Relaxed structures: Ge3Si

One point defect at a time was put into Ge3Si: Ge-on-Si antisite (site 1 of 3); Ge vacancy (site 4 of 9); Ge vacancy (site 5 of 9). The perfect cell has 36 atoms. Its lattice was held, and the atoms relaxed.

Ge3Si (P3m1), relaxed in PBEsol (CP2K):
{"group": "P3m1", "cell": {"a": 3.998, "c": 19.816}, "sites": [["Ge", "1b", "1/3", "2/3", 0.0215], ["Ge", "1b", "1/3", "2/3", 0.1479], ["Ge", "1b", "1/3", "2/3", 0.355], ["Ge", "1b", "1/3", "2/3", 0.4812], ["Ge", "1b", "1/3", "2/3", 0.6884], ["Ge", "1c", "2/3", "1/3", 0.3112], ["Ge", "1c", "2/3", "1/3", 0.6443], ["Ge", "1c", "2/3", "1/3", 0.8516], ["Ge", "1c", "2/3", "1/3", 0.9779], ["Si", "1b", "1/3", "2/3", 0.8114], ["Si", "1c", "2/3", "1/3", 0.1881], ["Si", "1c", "2/3", "1/3", 0.5215]]}

A neutral Ge-on-Si antisite (site 1 of 3) in Ge3Si (P3m1), 36-atom cell, relaxed in PBE (GPAW):
{"group": "P31m", "cell": {"a": 6.939, "c": 19.842}, "sites": [["Ge", "1a", 0, 0, 0.1881], ["Ge", "1a", 0, 0, 0.3137], ["Ge", "1a", 0, 0, 0.6442], ["Ge", "1a", 0, 0, 0.852], ["Ge", "1a", 0, 0, 0.9783], ["Ge", "2b", "1/3", "2/3", 0.3113], ["Ge", "2b", "1/3", "2/3", 0.6448], ["Ge", "2b", "1/3", "2/3", 0.8511], ["Ge", "2b", "1/3", "2/3", 0.9771], ["Ge", "3c", 0, 0.6607, 0.1469], ["Ge", "3c", 0, 0.6655, 0.0208], ["Ge", "3c", 0, 0.6656, 0.3556], ["Ge", "3c", 0, 0.6659, 0.4816], ["Ge", "3c", 0, 0.6671, 0.6884], ["Si", "1a", 0, 0, 0.5213], ["Si", "2b", "1/3", "2/3", 0.1881], ["Si", "2b", "1/3", "2/3", 0.5219], ["Si", "3c", 0, 0.6671, 0.8113]]}

A neutral Ge-on-Si antisite (site 1 of 3) in Ge3Si (P3m1), 36-atom cell, relaxed in PBEsol (CP2K):
{"group": "P31m", "cell": {"a": 6.924, "c": 19.816}, "sites": [["Ge", "1a", 0, 0, 0.0217], ["Ge", "1a", 0, 0, 0.1481], ["Ge", "1a", 0, 0, 0.356], ["Ge", "1a", 0, 0, 0.6862], ["Ge", "1a", 0, 0, 0.8118], ["Ge", "2b", "1/3", "2/3", 0.0231], ["Ge", "2b", "1/3", "2/3", 0.1491], ["Ge", "2b", "1/3", "2/3", 0.3553], ["Ge", "2b", "1/3", "2/3", 0.6888], ["Ge", "3c", 0, 0.6602, 0.853], ["Ge", "3c", 0, 0.6653, 0.9792], ["Ge", "3c", 0, 0.6654, 0.6443], ["Ge", "3c", 0, 0.6658, 0.5182], ["Ge", "3c", 0, 0.6672, 0.3116], ["Si", "1a", 0, 0, 0.4787], ["Si", "2b", "1/3", "2/3", 0.4779], ["Si", "2b", "1/3", "2/3", 0.8119], ["Si", "3c", 0, 0.6672, 0.1888]]}

A neutral Ge vacancy (site 4 of 9) in Ge3Si (P3m1), 36-atom cell, spin-polarized, relaxed in PBE (GPAW):
{"group": "P31m", "cell": {"a": 6.939, "c": 19.842}, "sites": [["Ge", "1a", 0, 0, 0.0208], ["Ge", "1a", 0, 0, 0.1466], ["Ge", "1a", 0, 0, 0.4743], ["Ge", "1a", 0, 0, 0.6875], ["Ge", "2b", "1/3", "2/3", 0.026], ["Ge", "2b", "1/3", "2/3", 0.1546], ["Ge", "2b", "1/3", "2/3", 0.3493], ["Ge", "2b", "1/3", "2/3", 0.4761], ["Ge", "2b", "1/3", "2/3", 0.6855], ["Ge", "3c", 0, 0.2749, 0.3189], ["Ge", "3c", 0, 0.331, 0.6407], ["Ge", "3c", 0, 0.335, 0.8515], ["Ge", "3c", 0, 0.3363, 0.9791], ["Si", "1a", 0, 0, 0.8115], ["Si", "2b", "1/3", "2/3", 0.8098], ["Si", "3c", 0, 0.3255, 0.1939], ["Si", "3c", 0, 0.3331, 0.5164]]}

A neutral Ge vacancy (site 4 of 9) in Ge3Si (P3m1), 36-atom cell, spin-polarized, relaxed in PBEsol (CP2K):
{"group": "P31m", "cell": {"a": 6.924, "c": 19.816}, "sites": [["Ge", "1a", 0, 0, 0.3124], ["Ge", "1a", 0, 0, 0.5304], ["Ge", "1a", 0, 0, 0.8534], ["Ge", "1a", 0, 0, 0.9794], ["Ge", "2b", "1/3", "2/3", 0.3151], ["Ge", "2b", "1/3", "2/3", 0.5237], ["Ge", "2b", "1/3", "2/3", 0.6508], ["Ge", "2b", "1/3", "2/3", 0.844], ["Ge", "2b", "1/3", "2/3", 0.973], ["Ge", "3c", 0, 0.2687, 0.6799], ["Ge", "3c", 0, 0.3302, 0.3602], ["Ge", "3c", 0, 0.3355, 0.1487], ["Ge", "3c", 0, 0.3371, 0.0208], ["Si", "1a", 0, 0, 0.1883], ["Si", "2b", "1/3", "2/3", 0.1907], ["Si", "3c", 0, 0.3243, 0.805], ["Si", "3c", 0, 0.3307, 0.4843]]}

A neutral Ge vacancy (site 5 of 9) in Ge3Si (P3m1), 36-atom cell, relaxed in PBE (GPAW):
{"group": "P31m", "cell": {"a": 6.939, "c": 19.842}, "sites": [["Ge", "1a", 0, 0, 0.0168], ["Ge", "1a", 0, 0, 0.1429], ["Ge", "1a", 0, 0, 0.472], ["Ge", "1a", 0, 0, 0.6839], ["Ge", "2b", "1/3", "2/3", 0.0222], ["Ge", "2b", "1/3", "2/3", 0.151], ["Ge", "2b", "1/3", "2/3", 0.3457], ["Ge", "2b", "1/3", "2/3", 0.4725], ["Ge", "2b", "1/3", "2/3", 0.6817], ["Ge", "3c", 0, 0.2756, 0.3152], ["Ge", "3c", 0, 0.3307, 0.6373], ["Ge", "3c", 0, 0.3351, 0.8479], ["Ge", "3c", 0, 0.3364, 0.9756], ["Si", "1a", 0, 0, 0.8079], ["Si", "2b", "1/3", "2/3", 0.8062], ["Si", "3c", 0, 0.3253, 0.1901], ["Si", "3c", 0, 0.3339, 0.5128]]}

A neutral Ge vacancy (site 5 of 9) in Ge3Si (P3m1), 36-atom cell, relaxed in PBEsol (CP2K):
{"group": "P31m", "cell": {"a": 6.924, "c": 19.816}, "sites": [["Ge", "1a", 0, 0, 0.316], ["Ge", "1a", 0, 0, 0.5357], ["Ge", "1a", 0, 0, 0.8568], ["Ge", "1a", 0, 0, 0.9829], ["Ge", "2b", "1/3", "2/3", 0.3187], ["Ge", "2b", "1/3", "2/3", 0.527], ["Ge", "2b", "1/3", "2/3", 0.6541], ["Ge", "2b", "1/3", "2/3", 0.8476], ["Ge", "2b", "1/3", "2/3", 0.9765], ["Ge", "3c", 0, 0.2686, 0.6833], ["Ge", "3c", 0, 0.3301, 0.3639], ["Ge", "3c", 0, 0.3355, 0.1523], ["Ge", "3c", 0, 0.3371, 0.0245], ["Si", "1a", 0, 0, 0.1919], ["Si", "2b", "1/3", "2/3", 0.1943], ["Si", "3c", 0, 0.3243, 0.8085], ["Si", "3c", 0, 0.3296, 0.488]]}
